Relaxed structures: NaBiTi2O6

Biaxial strain was applied to NaBiTi2O6 in the (100) plane. Positive strain is tensile. Indices refer to the conventional cell of the ordered crystal (C2/m). The atoms and the rest of the lattice relaxed, so that the only stress is the imposed one.

NaBiTi2O6 (C2/m), relaxed in r2SCAN (VASP):
{"group": "C2/m", "cell": {"a": 10.791, "b": 5.424, "c": 5.624, "beta": 111.77}, "sites": [["Bi", "2a", 0, 0, 0], ["Na", "2d", 0, 0.5, 0.5], ["O", "4i", 0.1688, 0, 0.8414], ["O", "8j", 0.1299, 0.2504, 0.3484], ["Ti", "4i", 0.2297, 0, 0.5964]]}

NaBiTi2O6 (C2/m), -2% biaxial strain in the (100) plane, relaxed in r2SCAN (VASP):
{"group": "C2/m", "cell": {"a": 10.952, "b": 5.315, "c": 5.512, "beta": 111.45}, "sites": [["Bi", "2a", 0, 0, 0], ["Na", "2d", 0, 0.5, 0.5], ["O", "4i", 0.1702, 0, 0.8517], ["O", "8j", 0.1304, 0.2517, 0.3511], ["Ti", "4i", 0.2298, 0, 0.6004]]}

NaBiTi2O6 (C2/m), -2% biaxial strain in the (100) plane, relaxed in PBE (VASP):
{"group": "C2/m", "cell": {"a": 11.076, "b": 5.351, "c": 5.584, "beta": 111.51}, "sites": [["Bi", "2a", 0, 0, 0], ["Na", "2d", 0, 0.5, 0.5], ["O", "4i", 0.1654, 0, 0.8406], ["O", "8j", 0.1316, 0.2519, 0.3479], ["Ti", "4i", 0.2282, 0, 0.5972]]}

NaBiTi2O6 (C2/m), -1% biaxial strain in the (100) plane, relaxed in r2SCAN (VASP):
{"group": "C2/m", "cell": {"a": 10.871, "b": 5.37, "c": 5.568, "beta": 111.6}, "sites": [["Bi", "2a", 0, 0, 0], ["Na", "2d", 0, 0.5, 0.5], ["O", "4i", 0.1696, 0, 0.8465], ["O", "8j", 0.1301, 0.2511, 0.3497], ["Ti", "4i", 0.2298, 0, 0.5983]]}

NaBiTi2O6 (C2/m), -1% biaxial strain in the (100) plane, relaxed in PBE (VASP):
{"group": "C2/m", "cell": {"a": 10.994, "b": 5.406, "c": 5.641, "beta": 111.65}, "sites": [["Bi", "2a", 0, 0, 0], ["Na", "2d", 0, 0.5, 0.5], ["O", "4i", 0.1647, 0, 0.8357], ["O", "8j", 0.1314, 0.2511, 0.3467], ["Ti", "4i", 0.2282, 0, 0.5953]]}

NaBiTi2O6 (C2/m), +1% biaxial strain in the (100) plane, relaxed in r2SCAN (VASP):
{"group": "C2/m", "cell": {"a": 10.714, "b": 5.478, "c": 5.681, "beta": 111.96}, "sites": [["Bi", "2a", 0, 0, 0], ["Na", "2d", 0, 0.5, 0.5], ["O", "4i", 0.168, 0, 0.8363], ["O", "8j", 0.1296, 0.2497, 0.3471], ["Ti", "4i", 0.2297, 0, 0.5947]]}

NaBiTi2O6 (C2/m), +1% biaxial strain in the (100) plane, relaxed in PBE (VASP):
{"group": "C2/m", "cell": {"a": 10.838, "b": 5.515, "c": 5.755, "beta": 111.99}, "sites": [["Bi", "2a", 0, 0, 0], ["Na", "2d", 0, 0.5, 0.5], ["O", "4i", 0.1633, 0, 0.826], ["O", "8j", 0.131, 0.2496, 0.3441], ["Ti", "4i", 0.2283, 0, 0.5921]]}

NaBiTi2O6 (C2/m), +2% biaxial strain in the (100) plane, relaxed in r2SCAN (VASP):
{"group": "C2/m", "cell": {"a": 10.64, "b": 5.532, "c": 5.737, "beta": 112.17}, "sites": [["Bi", "2a", 0, 0, 0], ["Na", "2d", 0, 0.5, 0.5], ["O", "4i", 0.1671, 0, 0.8313], ["O", "8j", 0.1294, 0.249, 0.3457], ["Ti", "4i", 0.2297, 0, 0.5932]]}

NaBiTi2O6 (C2/m), +2% biaxial strain in the (100) plane, relaxed in PBE (VASP):
{"group": "C2/m", "cell": {"a": 10.762, "b": 5.57, "c": 5.812, "beta": 112.19}, "sites": [["Bi", "2a", 0, 0, 0], ["Na", "2d", 0, 0.5, 0.5], ["O", "4i", 0.1625, 0, 0.8215], ["O", "8j", 0.1309, 0.2489, 0.3428], ["Ti", "4i", 0.2284, 0, 0.5909]]}

NaBiTi2O6 (C2/m), +2% biaxial strain in the (100) plane, other dimensions held, relaxed in r2SCAN (VASP):
{"group": "C2/m", "cell": {"a": 10.821, "b": 5.532, "c": 5.737, "beta": 112.16}, "sites": [["Bi", "2a", 0, 0, 0], ["Na", "2d", 0, 0.5, 0.5], ["O", "4i", 0.1621, 0, 0.8234], ["O", "8j", 0.1315, 0.2493, 0.3438], ["Ti", "4i", 0.2286, 0, 0.5916]]}

NaBiTi2O6 (C2/m), +2% biaxial strain in the (100) plane, other dimensions held, relaxed in PBE (VASP):
{"group": "C2/m", "cell": {"a": 10.944, "b": 5.57, "c": 5.812, "beta": 112.2}, "sites": [["Bi", "2a", 0, 0, 0], ["Na", "2d", 0, 0.5, 0.5], ["O", "4i", 0.1581, 0, 0.8145], ["O", "8j", 0.1329, 0.2491, 0.3412], ["Ti", "4i", 0.2273, 0, 0.5895]]}
